Relaxed structures: Ti2Ni3

In Ti2Ni3, a fraction x of the Ti atoms was replaced by Nb. Every composition used one cell of 15 atoms with 6 of these sites, and the atoms and the lattice relaxed.

Ti2Ni3 (C2/m), relaxed in r2SCAN+rVV10:
{"group": "C2/m", "cell": {"a": 8.157, "b": 3.574, "c": 5.819, "beta": 132.99}, "sites": [["Ni", "2a", 0, 0, 0], ["Ni", "4i", 0.1966, 0, 0.5988], ["Ti", "4i", 0.0753, 0.5, 0.7921]]}

Ti4Nb2Ni9 (Cm), relaxed in PBEsol:
{"group": "Cm", "cell": {"a": 8.281, "b": 10.986, "c": 5.837, "beta": 134.55}, "sites": [["Nb", "4b", 0.2522, 0.1663, 0.2031], ["Ni", "2a", 0.0325, 0.5, 0.601], ["Ni", "2a", 0.1362, 0, 0.4064], ["Ni", "2a", 0.3381, 0, 0.0001], ["Ni", "4b", 0.0311, 0.1667, 0.5975], ["Ni", "4b", 0.1383, 0.334, 0.4033], ["Ni", "4b", 0.3353, 0.3345, 0.0009], ["Ti", "2a", 0.2576, 0.5, 0.2028], ["Ti", "2a", 0.4056, 0.5, 0.7893], ["Ti", "4b", 0.4081, 0.1658, 0.7954]]}

Ti4Nb2Ni9 (Cm), relaxed in r2SCAN+rVV10:
{"group": "Cm", "cell": {"a": 8.271, "b": 10.893, "c": 5.876, "beta": 133.97}, "sites": [["Nb", "4b", 0.2525, 0.1664, 0.2048], ["Ni", "2a", 0.0325, 0.5, 0.6009], ["Ni", "2a", 0.1369, 0, 0.4084], ["Ni", "2a", 0.3372, 0, 0.9994], ["Ni", "4b", 0.031, 0.1668, 0.5971], ["Ni", "4b", 0.1382, 0.3341, 0.4036], ["Ni", "4b", 0.335, 0.3347, 0.0002], ["Ti", "2a", 0.2573, 0.5, 0.2034], ["Ti", "2a", 0.406, 0.5, 0.7871], ["Ti", "4b", 0.4083, 0.1658, 0.7948]]}

Ti2Nb4Ni9 (Cm), relaxed in PBEsol:
{"group": "Cm", "cell": {"a": 8.343, "b": 11.04, "c": 5.911, "beta": 134.66}, "sites": [["Nb", "2a", 0.2522, 0.5, 0.639], ["Nb", "2a", 0.411, 0.5, 0.3633], ["Nb", "4b", 0.2538, 0.1665, 0.6371], ["Ni", "2a", 0.0303, 0.5, 0.792], ["Ni", "2a", 0.139, 0, 0.2032], ["Ni", "2a", 0.3388, 0, 0.0108], ["Ni", "4b", 0.0329, 0.1676, 0.802], ["Ni", "4b", 0.1358, 0.3326, 0.203], ["Ni", "4b", 0.335, 0.3318, 0.0019], ["Ti", "4b", 0.4069, 0.1676, 0.3519]]}

Ti2Nb4Ni9 (Cm), relaxed in r2SCAN+rVV10:
{"group": "Cm", "cell": {"a": 8.415, "b": 11.012, "c": 5.943, "beta": 134.92}, "sites": [["Nb", "2a", 0.0854, 0, 0.1982], ["Nb", "2a", 0.2442, 0, 0.7911], ["Nb", "4b", 0.0875, 0.3335, 0.2046], ["Ni", "2a", 0.1722, 0.5, 0.0001], ["Ni", "2a", 0.3638, 0.5, 0.6024], ["Ni", "2a", 0.4728, 0, 0.4094], ["Ni", "4b", 0.1683, 0.1682, 0.0014], ["Ni", "4b", 0.3661, 0.1675, 0.5964], ["Ni", "4b", 0.4693, 0.3327, 0.4024], ["Ti", "4b", 0.2396, 0.3322, 0.7947]]}

Ti2Nb4Ni9 (Cm), relaxed in HSE06:
{"group": "Cm", "cell": {"a": 8.434, "b": 10.812, "c": 6.019, "beta": 134.4}, "sites": [["Nb", "2a", 0.0538, 0.5, 0.8001], ["Nb", "2a", 0.1208, 0, 0.2125], ["Nb", "4b", 0.0506, 0.1654, 0.7955], ["Ni", "2a", 0.2305, 0.5, 0.5899], ["Ni", "2a", 0.3409, 0, 0.001], ["Ni", "2a", 0.4238, 0.5, 0.3913], ["Ni", "4b", 0.2355, 0.1667, 0.6011], ["Ni", "4b", 0.3315, 0.332, 0.9929], ["Ni", "4b", 0.4363, 0.168, 0.4039], ["Ti", "4b", 0.1112, 0.3313, 0.2092]]}

Ti2Nb4Ni9 (Cm), relaxed in HSE12:
{"group": "Cm", "cell": {"a": 8.418, "b": 10.652, "c": 6.042, "beta": 133.88}, "sites": [["Nb", "2a", 0.0533, 0.5, 0.8004], ["Nb", "2a", 0.1228, 0, 0.2135], ["Nb", "4b", 0.0489, 0.1646, 0.7938], ["Ni", "2a", 0.2294, 0.5, 0.5879], ["Ni", "2a", 0.3435, 0, 0.0044], ["Ni", "2a", 0.4217, 0.5, 0.3876], ["Ni", "4b", 0.237, 0.1655, 0.6039], ["Ni", "4b", 0.3301, 0.3318, 0.9891], ["Ni", "4b", 0.4367, 0.1686, 0.4043], ["Ti", "4b", 0.112, 0.3301, 0.2119]]}

TiNb5Ni9 (Cm), relaxed in PBEsol:
{"group": "Cm", "cell": {"a": 8.388, "b": 11.015, "c": 5.951, "beta": 134.55}, "sites": [["Nb", "2a", 0.4215, 0, 0.6372], ["Nb", "4b", 0.0782, 0.1654, 0.3619], ["Nb", "4b", 0.4204, 0.3328, 0.6393], ["Ni", "2a", 0.2006, 0, 0.8064], ["Ni", "2a", 0.2992, 0.5, 0.2005], ["Ni", "2a", 0.4982, 0.5, 0.9952], ["Ni", "4b", 0.003, 0.3349, 0.0058], ["Ni", "4b", 0.1984, 0.3342, 0.7963], ["Ni", "4b", 0.3033, 0.1662, 0.2016], ["Ti", "2a", 0.0741, 0.5, 0.351]]}

TiNb5Ni9 (Cm), relaxed in r2SCAN+rVV10:
{"group": "Cm", "cell": {"a": 8.449, "b": 10.997, "c": 5.985, "beta": 134.8}, "sites": [["Nb", "2a", 0.0779, 0.5, 0.3626], ["Nb", "4b", 0.0794, 0.1672, 0.3602], ["Nb", "4b", 0.4222, 0.3347, 0.6384], ["Ni", "2a", 0.0018, 0, 0.005], ["Ni", "2a", 0.2007, 0, 0.7992], ["Ni", "2a", 0.2998, 0.5, 0.1933], ["Ni", "4b", 0.1963, 0.3338, 0.7985], ["Ni", "4b", 0.3017, 0.1658, 0.2039], ["Ni", "4b", 0.497, 0.1651, 0.994], ["Ti", "2a", 0.4266, 0, 0.6501]]}

TiNb5Ni9 (Cm), relaxed in HSE06:
{"group": "Cm", "cell": {"a": 8.505, "b": 10.926, "c": 6.01, "beta": 134.84}, "sites": [["Nb", "2a", 0.2818, 0.5, 0.3594], ["Nb", "4b", 0.2176, 0.3346, 0.6433], ["Nb", "4b", 0.2788, 0.1676, 0.3551], ["Ni", "2a", 0.0044, 0, 0.0044], ["Ni", "2a", 0.0975, 0.5, 0.7993], ["Ni", "2a", 0.3941, 0, 0.1941], ["Ni", "4b", 0.1011, 0.1661, 0.797], ["Ni", "4b", 0.404, 0.3344, 0.2053], ["Ni", "4b", 0.4968, 0.1653, 0.9929], ["Ti", "2a", 0.2258, 0, 0.6557]]}

TiNb5Ni9 (Cm), relaxed in HSE12:
{"group": "Cm", "cell": {"a": 8.507, "b": 10.884, "c": 5.997, "beta": 134.76}, "sites": [["Nb", "2a", 0.2182, 0, 0.6409], ["Nb", "4b", 0.2219, 0.3322, 0.6463], ["Nb", "4b", 0.2823, 0.1652, 0.3554], ["Ni", "2a", 0.1064, 0.5, 0.8061], ["Ni", "2a", 0.4028, 0, 0.2006], ["Ni", "2a", 0.4948, 0.5, 0.9961], ["Ni", "4b", 0.0035, 0.3346, 0.0076], ["Ni", "4b", 0.0957, 0.1655, 0.7944], ["Ni", "4b", 0.3986, 0.3339, 0.2032], ["Ti", "2a", 0.2735, 0.5, 0.3425]]}

Nb2Ni3 (C2/m), relaxed in r2SCAN:
{"group": "C2/m", "cell": {"a": 8.503, "b": 3.668, "c": 6.046, "beta": 134.59}, "sites": [["Nb", "4i", 0.0779, 0.5, 0.3594], ["Ni", "2a", 0, 0, 0], ["Ni", "4i", 0.1996, 0, 0.8006]]}

Nb2Ni3 (C2/m), relaxed in PBEsol:
{"group": "C2/m", "cell": {"a": 8.414, "b": 3.665, "c": 5.99, "beta": 134.35}, "sites": [["Nb", "4i", 0.0786, 0.5, 0.3606], ["Ni", "2a", 0, 0, 0], ["Ni", "4i", 0.1999, 0, 0.8009]]}

Nb2Ni3 (C2/m), relaxed in r2SCAN+rVV10:
{"group": "C2/m", "cell": {"a": 8.469, "b": 3.66, "c": 6.024, "beta": 134.56}, "sites": [["Nb", "4i", 0.0781, 0.5, 0.3599], ["Ni", "2a", 0, 0, 0], ["Ni", "4i", 0.1997, 0, 0.801]]}

Nb2Ni3 (C2/m), relaxed in HSE06:
{"group": "C2/m", "cell": {"a": 8.51, "b": 3.632, "c": 6.048, "beta": 134.49}, "sites": [["Nb", "4i", 0.2203, 0, 0.6445], ["Ni", "2a", 0, 0, 0], ["Ni", "4i", 0.1001, 0.5, 0.8001]]}

Nb2Ni3 (C2/m), relaxed in HSE12:
{"group": "C2/m", "cell": {"a": 8.51, "b": 3.617, "c": 6.035, "beta": 134.39}, "sites": [["Nb", "4i", 0.2208, 0, 0.6456], ["Ni", "2a", 0, 0, 0], ["Ni", "4i", 0.1003, 0.5, 0.8001]]}
